Computed properties of Cd6S5Se (R3m)

Cd6S5Se was derived from Zn6S5Se (R3m; itself made from ZnS by substitution) by replacing Zn by Cd.

How was it computed?
We optimised the atoms and lattice with plane-wave r2SCAN in our DFT code, keeping the symmetry. We then ran the hybrid HSE06 (our DFT code) on the result.

Computing times, on virtual CPUs of a shared AMD EPYC server
Method | k-points | One run
r2SCAN (our DFT code) | 7×7×7 | 2 min on 2 CPUs
TASK (VASP) | 7×7×7 | not given
r2SCAN+D3(BJ)-ATM (our DFT code) | 7×7×7 | 63 s on 2 CPUs
HSE06 (our DFT code) | 4×4×4 | 57 s on 4 CPUs
DD-PBE0 (our DFT code) | 4×4×4 | 75 s on 4 CPUs
One run is the wall time to compute the 12-atom cell from scratch, at fixed geometry with those k-points, plus any analysis of its bands, orbitals and charges, which differs between methods. One run of DD-PBE0 (our DFT code) leaves out the run for its permittivity.

The formation energy's elemental references include the S8 molecule. For the thermal conductivity, force constants were fitted to randomly displaced supercells, with k-meshes of their own, for the phonons' Boltzmann equation with three-phonon, four-phonon and isotope scattering. The crystal is perfect, ordered and at its 0 K volume, and conduction and scattering by electrons are left out. With r2SCAN or PBEsol, half of about 90 measured crystals came within a fifth and nine in ten within a factor of 2, not counting the softest and most anharmonic, for which no value is given. A random alloy can conduct several times less than an ordered one, and tens of times less if its masses differ widely. A learned potential lacks long-range dipole forces, and is typically 10 to 25% from DFT.

Where are the atoms?
data_Cd6S5Se
_symmetry_space_group_name_H-M 'R3m'
_symmetry_Int_Tables_number 160
_cell_length_a 4.187
_cell_length_b 4.187
_cell_length_c 61.503
_cell_angle_alpha 90
_cell_angle_beta 90
_cell_angle_gamma 120
loop_
_atom_site_label
_atom_site_fract_x
_atom_site_fract_y
_atom_site_fract_z
S1 0 0 0.5989
S2 0 0 0.0418
S3 0 0 0.4299
S4 0 0 0.3203
S5 0 0 0.818
Cd1 0 0 0.5576
Cd2 0 0 0.1647
Cd3 0 0 0.3884
Cd4 0 0 0.2789
Cd5 0 0 0.0004
Cd6 0 0 0.7766
Se1 0 0 0.2079

What does the calculation predict?
Method | Band gap (eV) | Formation energy (eV/atom) | Volume per atom (Å³) | Mean lattice thermal conductivity at 300 K (W/(m K))
r2SCAN | 1.22 | −0.812 | 25.94 | 7.4
HSE06 | 1.72 | n/a | n/a | n/a

In r2SCAN the gap is direct; the valence edge is mainly Se p; the conduction edge is mainly Cd s and S s. LDA in the program VASP disagrees on the band gap, giving 0.52 eV. Local-orbital rev-vdW-DF2 in the program CP2K disagrees on the band gap, giving 0.62 eV.

What is known of its stability?
At 0 K, r2SCAN finds no imaginary vibration at the zone centre, though PBEsol in our DFT code finds a vibration that is very soft or unstable.